Relaxed structures: TiTaSi4

A uniaxial stress strained TiTaSi4 along [100]. Positive strain is tensile. Indices refer to the conventional cell of the ordered crystal (F222). The atoms and the rest of the lattice relaxed, so that the only stress is the imposed one.

TiTaSi4 (F222), +1.5% uniaxial strain along [100], relaxed in r2SCAN (VASP):
{"group": "F222", "cell": {"a": 4.859, "b": 8.294, "c": 8.559}, "sites": [["Si", "8f", 0, 0.1603, 0], ["Si", "8i", 0.25, 0.0963, 0.25], ["Ta", "4b", 0, 0, 0.5], ["Ti", "4d", 0.25, 0.25, 0.75]]}

TiTaSi4 (F222), +1.5% uniaxial strain along [100], relaxed in PBEsol (VASP):
{"group": "F222", "cell": {"a": 4.844, "b": 8.231, "c": 8.552}, "sites": [["Si", "8f", 0, 0.1617, 0], ["Si", "8i", 0.25, 0.0943, 0.25], ["Ta", "4b", 0, 0, 0.5], ["Ti", "4d", 0.25, 0.25, 0.75]]}

TiTaSi4 (F222), +3% uniaxial strain along [100], relaxed in r2SCAN (VASP):
{"group": "F222", "cell": {"a": 4.931, "b": 8.29, "c": 8.529}, "sites": [["Si", "8f", 0, 0.1606, 0], ["Si", "8i", 0.25, 0.0958, 0.25], ["Ta", "4b", 0, 0, 0.5], ["Ti", "4d", 0.25, 0.25, 0.75]]}

TiTaSi4 (F222), +3% uniaxial strain along [100], relaxed in PBEsol (VASP):
{"group": "F222", "cell": {"a": 4.915, "b": 8.224, "c": 8.522}, "sites": [["Si", "8f", 0, 0.1619, 0], ["Si", "8i", 0.25, 0.0938, 0.25], ["Ta", "4b", 0, 0, 0.5], ["Ti", "4d", 0.25, 0.25, 0.75]]}

TiTaSi4 (F222), +4.5% uniaxial strain along [100], relaxed in r2SCAN (VASP):
{"group": "F222", "cell": {"a": 5.003, "b": 8.288, "c": 8.498}, "sites": [["Si", "8f", 0, 0.161, 0], ["Si", "8i", 0.25, 0.0952, 0.25], ["Ta", "4b", 0, 0, 0.5], ["Ti", "4d", 0.25, 0.25, 0.75]]}

TiTaSi4 (F222), +4.5% uniaxial strain along [100], relaxed in PBEsol (VASP):
{"group": "F222", "cell": {"a": 4.987, "b": 8.219, "c": 8.492}, "sites": [["Si", "8f", 0, 0.1623, 0], ["Si", "8i", 0.25, 0.0932, 0.25], ["Ta", "4b", 0, 0, 0.5], ["Ti", "4d", 0.25, 0.25, 0.75]]}

TiTaSi4 (F222), +4.5% uniaxial strain along [100], other dimensions held, relaxed in r2SCAN (VASP):
{"group": "F222", "cell": {"a": 5.003, "b": 8.299, "c": 8.588}, "sites": [["Si", "8f", 0, 0.1608, 0], ["Si", "8i", 0.25, 0.0955, 0.25], ["Ta", "4b", 0, 0, 0.5], ["Ti", "4d", 0.25, 0.25, 0.75]]}

TiTaSi4 (F222), +4.5% uniaxial strain along [100], other dimensions held, relaxed in PBEsol (VASP):
{"group": "F222", "cell": {"a": 4.987, "b": 8.239, "c": 8.581}, "sites": [["Si", "8f", 0, 0.1621, 0], ["Si", "8i", 0.25, 0.0935, 0.25], ["Ta", "4b", 0, 0, 0.5], ["Ti", "4d", 0.25, 0.25, 0.75]]}
